Trigonal TaMo2Si2C5 from first principles

This crystal was derived from WMo2Si2C5 (P3m1; itself made from SiC by substitution) by replacing W by Ta.

How was it computed?
VASP relaxed the cell in r2SCAN, with PBE PAW potentials (C, Si, Mo_sv, Ta_pv), a 520 eV cutoff, Gaussian smearing of 0.1 eV. A copy was also relaxed with PBEsol (Quantum ESPRESSO) and the machine-learned potential PET-OMAD-S.

Computing times, on virtual CPUs of a shared Intel Xeon server
Method | k-points | One run
r2SCAN (VASP) | 12×12×2 | not given
r2SCAN (GPAW) | 12×12×2 | 2.3 min on 6 CPUs
PBEsol (Quantum ESPRESSO) | 12×12×2 | not given
PET-OMAD-S | n/a | under 1 s on 1 CPU
One run is the wall time to compute the 10-atom cell from scratch, at fixed geometry with those k-points, plus any analysis of its bands, orbitals and charges, which differs between methods.

The formation energy's elemental references include diamond-cubic C. The density of states is a broadened average over interpolated bands, and can be 20% or more from the value at the Fermi level itself.

Where are the atoms?
The crystal is trigonal (P3m1). Its primitive cell in POSCAR format:
TaMo2Si2C5
1.0
3.1598 0 0
-1.5799 2.7365 0
0 0 13.9857
C Si Mo Ta
5 2 2 1
Direct
0 0 0.9453
0.6667 0.3333 0.3409
0.3333 0.6667 0.1636
0 0 0.555
0.3333 0.6667 0.7325
0.6667 0.3333 0.202
0.3333 0.6667 0.596
0 0 0.4041
0 0 0.8027
0.3333 0.6667 0.0078

What does the calculation predict?
Formation energy (eV/atom): r2SCAN gives 0.166, PBEsol gives 0.252, PET-OMAD-S gives 0.237
Volume per atom (Å³): r2SCAN gives 12.09, PBEsol gives 11.90, PET-OMAD-S gives 11.95
Bulk modulus (GPa): PET-OMAD-S gives 214
Density of states at E_F (states/eV per atom): r2SCAN gives 0.54, PBEsol gives 0.55

It has no band gap in r2SCAN, and the states at the Fermi level are mainly Mo d.

What is known of its stability?
At 0 K, PET-OMAD-S finds no imaginary vibration in a supercell of 40 atoms. In r2SCAN it is unstable against its elements.